Computed properties of IrAg3N (Pm-3m)

IrAg3N was derived from IrCu3N (Pm-3m; itself made from Mn3IrN by substitution) by replacing Cu by Ag.

Structure relaxed by PBEsol in the program VASP. Also run on that structure: r2SCAN (VASP). Relaxed separately: the machine-learned potential SevenNet-0.

Computing times, on virtual CPUs of a shared server
Method | k-points | One run
PBEsol (VASP) | 10×10×10 | 3.5 min on 1 CPU
r2SCAN (VASP) | 10×10×10 | 4.8 min on 6 CPUs
SevenNet-0 | n/a | under 1 s on 1 CPU
One run is the wall time to compute the 5-atom cell from scratch, at fixed geometry with those k-points, plus any analysis of its bands, orbitals and charges, which differs between methods.

The density of states is a broadened average over interpolated bands, and can be 20% or more from the value at the Fermi level itself. Bulk IrAg3N was computed with parallel spins. At its relaxed geometry under PBEsol, the lower of two antiparallel starts ends within 15 meV per magnetic atom, so the true order is left open.

Formation energy (eV/atom): PBEsol gives 0.991, SevenNet-0 gives 1.120
Spin moment per atom (μB): PBEsol gives 0.05, r2SCAN gives 0.14
Volume per atom (Å³): PBEsol gives 14.44, SevenNet-0 gives 15.49
Bulk modulus (GPa): SevenNet-0 gives 135
Density of states at E_F (states/eV per atom): PBEsol gives 0.78, r2SCAN gives 0.62

It has no band gap in PBEsol, and the states at the Fermi level are mainly Ir d. With 13×13×13 k-points in place of 10×10×10, PBEsol gives a spin moment per atom of 0.00 μB.

At 0 K, SevenNet-0 finds no imaginary vibration in a supercell of 40 atoms. In PBEsol it is unstable against its elements.

The crystal is cubic (Pm-3m). Its primitive cell in fractional coordinates:
a, b, c = 4.164, 4.164, 4.164 Å; α, β, γ = 90°, 90°, 90°
N 0.5 0.5 0.5
Ag 0 0.5 0.5
Ag 0.5 0.5 0
Ag 0.5 0 0.5
Ir 0 0 0